Relaxed structures: InGaN2

In InGaN2, one In atom in 7 was replaced by Zn or Cd. All runs used one cell of 28 atoms, in which the atoms and the lattice relaxed.

Zn substituting for In in InGaN2 (R3m), 1 in 7, relaxed in r2SCAN (VASP):
{"group": "R3", "cell": {"a": 8.799, "c": 16.548}, "sites": [["Ga", "3a", 0, 0, 0.5011], ["Ga", "9b", 0.0477, 0.234, 0.166], ["Ga", "9b", 0.1456, 0.714, 0.5023], ["In", "9b", 0.0517, 0.2433, 0.6673], ["In", "9b", 0.1417, 0.7184, 0.0012], ["N", "3a", 0, 0, 0.1263], ["N", "3a", 0, 0, 0.6176], ["N", "9b", 0.048, 0.2391, 0.7978], ["N", "9b", 0.0505, 0.2381, 0.283], ["N", "9b", 0.1415, 0.7128, 0.132], ["N", "9b", 0.1527, 0.7112, 0.6183], ["Zn", "3a", 0, 0, 0.0013]]}

Zn substituting for In in InGaN2 (R3m), 1 in 7, relaxed in PBEsol (VASP):
{"group": "R3", "cell": {"a": 8.775, "c": 16.51}, "sites": [["Ga", "3a", 0, 0, 0.501], ["Ga", "9b", 0.0474, 0.2339, 0.1659], ["Ga", "9b", 0.1454, 0.7141, 0.5023], ["In", "9b", 0.0518, 0.2433, 0.6674], ["In", "9b", 0.1416, 0.7182, 0.0014], ["N", "3a", 0, 0, 0.1261], ["N", "3a", 0, 0, 0.6175], ["N", "9b", 0.048, 0.239, 0.7979], ["N", "9b", 0.0504, 0.2381, 0.2829], ["N", "9b", 0.1415, 0.7129, 0.1321], ["N", "9b", 0.1529, 0.7111, 0.6182], ["Zn", "3a", 0, 0, 0.0014]]}

Zn substituting for In in InGaN2 (R3m), 1 in 7, relaxed in LDA (CP2K):
{"group": "R3", "cell": {"a": 8.732, "c": 16.434}, "sites": [["Ga", "3a", 0, 0, 0.5009], ["Ga", "9b", 0.0474, 0.2339, 0.1657], ["Ga", "9b", 0.1454, 0.714, 0.5022], ["In", "9b", 0.052, 0.2434, 0.6675], ["In", "9b", 0.1415, 0.7183, 0.0015], ["N", "3a", 0, 0, 0.1257], ["N", "3a", 0, 0, 0.6175], ["N", "9b", 0.048, 0.239, 0.7979], ["N", "9b", 0.0505, 0.2381, 0.2828], ["N", "9b", 0.1415, 0.7129, 0.1321], ["N", "9b", 0.1536, 0.7109, 0.6184], ["Zn", "3a", 0, 0, 0.0016]]}

Cd substituting for In in InGaN2 (R3m), 1 in 7, relaxed in r2SCAN (VASP):
{"group": "R3", "cell": {"a": 8.859, "c": 16.716}, "sites": [["Cd", "3a", 0, 0, 0.0042], ["Ga", "3a", 0, 0, 0.5008], ["Ga", "9b", 0.0473, 0.2365, 0.1682], ["Ga", "9b", 0.1429, 0.7146, 0.5004], ["In", "9b", 0.0499, 0.24, 0.6677], ["In", "9b", 0.143, 0.7159, 0.0008], ["N", "3a", 0, 0, 0.1371], ["N", "3a", 0, 0, 0.6166], ["N", "9b", 0.0482, 0.2386, 0.7976], ["N", "9b", 0.0487, 0.2397, 0.2841], ["N", "9b", 0.1382, 0.7148, 0.6143], ["N", "9b", 0.144, 0.7154, 0.1307]]}

Cd substituting for In in InGaN2 (R3m), 1 in 7, relaxed in PBEsol (VASP):
{"group": "R3", "cell": {"a": 8.834, "c": 16.676}, "sites": [["Cd", "3a", 0, 0, 0.9956], ["Ga", "3a", 0, 0, 0.4994], ["Ga", "9b", 0.0479, 0.8097, 0.1663], ["Ga", "9b", 0.1442, 0.4301, 0.4987], ["In", "9b", 0.0493, 0.8096, 0.6657], ["In", "9b", 0.1432, 0.4266, 0.9988], ["N", "3a", 0, 0, 0.3835], ["N", "3a", 0, 0, 0.8632], ["N", "9b", 0.048, 0.8056, 0.0523], ["N", "9b", 0.0486, 0.8105, 0.5359], ["N", "9b", 0.1424, 0.427, 0.3828], ["N", "9b", 0.1429, 0.4281, 0.869]]}

Cd substituting for In in InGaN2 (R3m), 1 in 7, relaxed in LDA (CP2K):
{"group": "R3", "cell": {"a": 8.786, "c": 16.6}, "sites": [["Cd", "3a", 0, 0, 0.0045], ["Ga", "3a", 0, 0, 0.5006], ["Ga", "9b", 0.0474, 0.2367, 0.1679], ["Ga", "9b", 0.1431, 0.7145, 0.5003], ["In", "9b", 0.0501, 0.2403, 0.668], ["In", "9b", 0.143, 0.7162, 0.0011], ["N", "3a", 0, 0, 0.1365], ["N", "3a", 0, 0, 0.6166], ["N", "9b", 0.0481, 0.2386, 0.7977], ["N", "9b", 0.0489, 0.2397, 0.2839], ["N", "9b", 0.1393, 0.7145, 0.6144], ["N", "9b", 0.1438, 0.7152, 0.1308]]}
